Relaxed structures: V3Al

In V3Al, one Al atom in 8 was replaced by Pd or Bi. All runs used one cell of 32 atoms, in which the atoms and the lattice relaxed.

Pd substituting for Al in V3Al (Pm-3n), 1 in 8, spin-polarized, relaxed in PBEsol:
{"group": "Im-3", "cell": {"a": 9.496}, "sites": [["Al", "6b", 0, 0, 0.5], ["Al", "8c", 0.25, 0.25, 0.25], ["Pd", "2a", 0, 0, 0], ["V", "24g", 0, 0.1237, 0.2527], ["V", "24g", 0, 0.3717, 0.2487]]}

Pd substituting for Al in V3Al (Pm-3n), 1 in 8, spin-polarized, relaxed in r2SCAN (doubtful):
{"group": "Im-3", "cell": {"a": 9.561}, "sites": [["Al", "6b", 0, 0, 0.5], ["Al", "8c", 0.25, 0.25, 0.25], ["Pd", "2a", 0, 0, 0], ["V", "24g", 0, 0.1235, 0.2525], ["V", "24g", 0, 0.3729, 0.2482]]}

Bi substituting for Al in V3Al (Pm-3n), 1 in 8, spin-polarized, relaxed in PBEsol:
{"group": "Im-3", "cell": {"a": 9.566}, "sites": [["Al", "6b", 0, 0, 0.5], ["Al", "8c", 0.25, 0.25, 0.25], ["Bi", "2a", 0, 0, 0], ["V", "24g", 0, 0.1291, 0.2617], ["V", "24g", 0, 0.3748, 0.2493]]}

Bi substituting for Al in V3Al (Pm-3n), 1 in 8, spin-polarized, relaxed in r2SCAN (doubtful):
{"group": "Im-3", "cell": {"a": 9.632}, "sites": [["Al", "6b", 0, 0, 0.5], ["Al", "8c", 0.25, 0.25, 0.25], ["Bi", "2a", 0, 0, 0], ["V", "24g", 0, 0.1315, 0.2598], ["V", "24g", 0, 0.3754, 0.2498]]}
